Relaxed structures: MgH2O2

Shear strain was applied to MgH2O2 between [0001] and [1-100]. The strain is the decrease of the right angle between them, in hundredths of a radian. Only the atoms relaxed in the strained cells.

MgH2O2 (P-3m1), +2.25% shear strain between [0001] and [1-100], relaxed in PBE+D3(BJ) (VASP):
{"group": "C2/m", "cell": {"a": 5.455, "b": 3.149, "c": 4.59, "beta": 91.29}, "sites": [["H", "4i", 0.1703, 0.5, 0.4384], ["Mg", "2a", 0, 0, 0], ["O", "4i", 0.1703, 0.5, 0.2268]]}

MgH2O2 (P-3m1), +4.5% shear strain between [0001] and [1-100], relaxed in PBE+D3(BJ) (VASP):
{"group": "C2/m", "cell": {"a": 5.456, "b": 3.149, "c": 4.591, "beta": 92.58}, "sites": [["H", "4i", 0.1741, 0.5, 0.4383], ["Mg", "2a", 0, 0, 0], ["O", "4i", 0.174, 0.5, 0.2268]]}

MgH2O2 (P-3m1), +6.75% shear strain between [0001] and [1-100], relaxed in PBE+D3(BJ) (VASP):
{"group": "C2/m", "cell": {"a": 5.457, "b": 3.149, "c": 4.593, "beta": 93.87}, "sites": [["H", "4i", 0.178, 0.5, 0.4383], ["Mg", "2a", 0, 0, 0], ["O", "4i", 0.1778, 0.5, 0.2268]]}
